Relaxed structures: InGaSb2

Biaxial strain was applied to InGaSb2 in the (100) plane. Positive strain is tensile. Indices refer to the conventional cell of the ordered crystal (Cm). On the cubic axes of the simpler crystal in which Ga and In aren't told apart, (100) is of the type {111}. The atoms and the rest of the lattice relaxed, so that the only stress is the imposed one.

InGaSb2 (Cm), -2.4% biaxial strain in the (100) plane, relaxed in PBEsol (VASP):
{"group": "Cm", "cell": {"a": 23.395, "b": 4.358, "c": 7.563, "beta": 108.73}, "sites": [["Ga", "2a", 0.1666, 0, 0.8264], ["Ga", "2a", 0.3331, 0, 0.6663], ["Ga", "2a", 0.4995, 0, 0.507], ["In", "2a", 0.1645, 0.5, 0.3352], ["In", "2a", 0.3316, 0.5, 0.1668], ["In", "2a", 0.4988, 0.5, 0.9916], ["Sb", "2a", 0.0389, 0.5, 0.2209], ["Sb", "2a", 0.0461, 0, 0.6982], ["Sb", "2a", 0.2045, 0.5, 0.0273], ["Sb", "2a", 0.214, 0, 0.5556], ["Sb", "2a", 0.3729, 0.5, 0.8613], ["Sb", "2a", 0.3793, 0, 0.3934]]}

InGaSb2 (Cm), -1.2% biaxial strain in the (100) plane, relaxed in PBEsol (VASP):
{"group": "Cm", "cell": {"a": 23.281, "b": 4.411, "c": 7.656, "beta": 109.07}, "sites": [["Ga", "2a", 0.1668, 0, 0.8268], ["Ga", "2a", 0.3334, 0, 0.667], ["Ga", "2a", 0.4998, 0, 0.5069], ["In", "2a", 0.1654, 0.5, 0.3355], ["In", "2a", 0.3324, 0.5, 0.1667], ["In", "2a", 0.4996, 0.5, 0.9934], ["Sb", "2a", 0.0387, 0.5, 0.2209], ["Sb", "2a", 0.0453, 0, 0.6979], ["Sb", "2a", 0.2041, 0.5, 0.0264], ["Sb", "2a", 0.2133, 0, 0.5553], ["Sb", "2a", 0.3726, 0.5, 0.8606], ["Sb", "2a", 0.3786, 0, 0.3927]]}

InGaSb2 (Cm), +1.2% biaxial strain in the (100) plane, relaxed in PBEsol (VASP):
{"group": "Cm", "cell": {"a": 23.057, "b": 4.518, "c": 7.842, "beta": 109.75}, "sites": [["Ga", "2a", 0.0004, 0.5, 0.5067], ["Ga", "2a", 0.1673, 0, 0.8277], ["Ga", "2a", 0.3341, 0, 0.6682], ["In", "2a", 0.0011, 0, 0.9964], ["In", "2a", 0.1669, 0.5, 0.3361], ["In", "2a", 0.3337, 0.5, 0.1675], ["Sb", "2a", 0.0379, 0.5, 0.22], ["Sb", "2a", 0.0441, 0, 0.6974], ["Sb", "2a", 0.2034, 0.5, 0.025], ["Sb", "2a", 0.212, 0, 0.5542], ["Sb", "2a", 0.3719, 0.5, 0.8596], ["Sb", "2a", 0.3772, 0, 0.3913]]}

InGaSb2 (Cm), +2.4% biaxial strain in the (100) plane, relaxed in PBEsol (VASP):
{"group": "Cm", "cell": {"a": 22.961, "b": 4.572, "c": 7.935, "beta": 110.09}, "sites": [["Ga", "2a", 0.1656, 0.5, 0.3315], ["Ga", "2a", 0.3325, 0.5, 0.1719], ["Ga", "2a", 0.4993, 0, 0.4934], ["In", "2a", 0.1657, 0, 0.8323], ["In", "2a", 0.3324, 0, 0.6633], ["In", "2a", 0.4984, 0.5, 0.0025], ["Sb", "2a", 0.1233, 0.5, 0.6094], ["Sb", "2a", 0.1285, 0, 0.1408], ["Sb", "2a", 0.2885, 0.5, 0.4461], ["Sb", "2a", 0.297, 0, 0.9754], ["Sb", "2a", 0.4564, 0.5, 0.3029], ["Sb", "2a", 0.4625, 0, 0.7805]]}

InGaSb2 (Cm), +2.4% biaxial strain in the (100) plane, other dimensions held, relaxed in PBEsol (VASP):
{"group": "Cm", "cell": {"a": 23.234, "b": 4.572, "c": 7.935, "beta": 109.84}, "sites": [["Ga", "2a", 0.1659, 0.5, 0.3322], ["Ga", "2a", 0.3328, 0.5, 0.1721], ["Ga", "2a", 0.4994, 0, 0.4938], ["In", "2a", 0.1661, 0, 0.8325], ["In", "2a", 0.3328, 0, 0.6634], ["In", "2a", 0.499, 0.5, 0.0031], ["Sb", "2a", 0.1228, 0.5, 0.6091], ["Sb", "2a", 0.1283, 0, 0.1405], ["Sb", "2a", 0.2882, 0.5, 0.4458], ["Sb", "2a", 0.2966, 0, 0.9747], ["Sb", "2a", 0.4561, 0.5, 0.3023], ["Sb", "2a", 0.462, 0, 0.7804]]}
